Relaxed structures: Ti4N

In Ti4N, a fraction x of the Ti atoms was replaced by Hf. Every composition used one cell of 5 atoms with 4 of these sites, and the atoms and the lattice relaxed.

Ti4N (Cmmm), relaxed in PBEsol:
{"group": "Cmmm", "cell": {"a": 6.89, "b": 6.895, "c": 2.993}, "sites": [["N", "2c", 0, 0.5, 0.5], ["Ti", "4g", 0.2045, 0.5, 0], ["Ti", "4j", 0, 0.2041, 0.5]]}

Ti4N (Cmmm), relaxed in r2SCAN+rVV10+SOC:
{"group": "Cmmm", "cell": {"a": 6.913, "b": 6.955, "c": 3.011}, "sites": [["N", "2c", 0, 0.5, 0.5], ["Ti", "4h", 0.2029, 0, 0.5], ["Ti", "4i", 0, 0.296, 0]]}

HfTi3N (Amm2), relaxed in PBEsol:
{"group": "Amm2", "cell": {"a": 3.079, "b": 6.914, "c": 7.159}, "sites": [["Hf", "2a", 0, 0, 0.2903], ["N", "2b", 0.5, 0, 0.5106], ["Ti", "2a", 0, 0, 0.7043], ["Ti", "4e", 0.5, 0.2033, 0.9974]]}

HfTi3N (Amm2), relaxed in r2SCAN+rVV10+SOC:
{"group": "Amm2", "cell": {"a": 3.096, "b": 6.944, "c": 7.199}, "sites": [["Hf", "2a", 0, 0, 0.2906], ["N", "2b", 0.5, 0, 0.5097], ["Ti", "2a", 0, 0, 0.7043], ["Ti", "4e", 0.5, 0.2024, 0.9977]]}

Hf2Ti2N (Cmmm), relaxed in PBEsol (doubtful: it relaxed to a cell whose proportions differ from the given one's by over 8%):
{"group": "Cmmm", "cell": {"a": 6.93, "b": 7.394, "c": 3.156}, "sites": [["Hf", "4i", 0, 0.2894, 0], ["N", "2c", 0, 0.5, 0.5], ["Ti", "4h", 0.2024, 0, 0.5]]}

Hf2Ti2N (Cmmm), relaxed in r2SCAN+rVV10+SOC:
{"group": "Cmmm", "cell": {"a": 6.967, "b": 7.425, "c": 3.171}, "sites": [["Hf", "4i", 0, 0.2897, 0], ["N", "2c", 0, 0.5, 0.5], ["Ti", "4h", 0.2016, 0, 0.5]]}

Hf3TiN (Amm2), unstable to distortion according to a learned potential, relaxed in PBEsol (doubtful: it relaxed to a cell whose proportions differ from the given one's by over 8%):
{"group": "Amm2", "cell": {"a": 3.195, "b": 7.488, "c": 7.179}, "sites": [["Hf", "2b", 0.5, 0, 0.7999], ["Hf", "4d", 0, 0.2058, 0.5009], ["N", "2b", 0.5, 0, 0.493], ["Ti", "2b", 0.5, 0, 0.2054]]}

Hf3TiN (Amm2), unstable to distortion according to a learned potential, relaxed in r2SCAN+rVV10+SOC:
{"group": "Amm2", "cell": {"a": 3.212, "b": 7.521, "c": 7.199}, "sites": [["Hf", "2b", 0.5, 0, 0.8004], ["Hf", "4d", 0, 0.2055, 0.5009], ["N", "2b", 0.5, 0, 0.4938], ["Ti", "2b", 0.5, 0, 0.2041]]}

Hf4N (Cmmm), unstable to distortion according to a learned potential, relaxed in r2SCAN:
{"group": "Cmmm", "cell": {"a": 7.478, "b": 7.6, "c": 3.261}, "sites": [["Hf", "4h", 0.2029, 0, 0.5], ["Hf", "4i", 0, 0.2983, 0], ["N", "2c", 0, 0.5, 0.5]]}

Hf4N (Cmmm), unstable to distortion according to a learned potential, relaxed in PBEsol:
{"group": "Cmmm", "cell": {"a": 7.445, "b": 7.532, "c": 3.229}, "sites": [["Hf", "4h", 0.2035, 0, 0.5], ["Hf", "4i", 0, 0.2977, 0], ["N", "2c", 0, 0.5, 0.5]]}

Hf4N (Cmmm), unstable to distortion according to a learned potential, relaxed in r2SCAN+rVV10+SOC:
{"group": "Cmmm", "cell": {"a": 7.449, "b": 7.569, "c": 3.249}, "sites": [["Hf", "4h", 0.2028, 0, 0.5], ["Hf", "4i", 0, 0.2978, 0], ["N", "2c", 0, 0.5, 0.5]]}
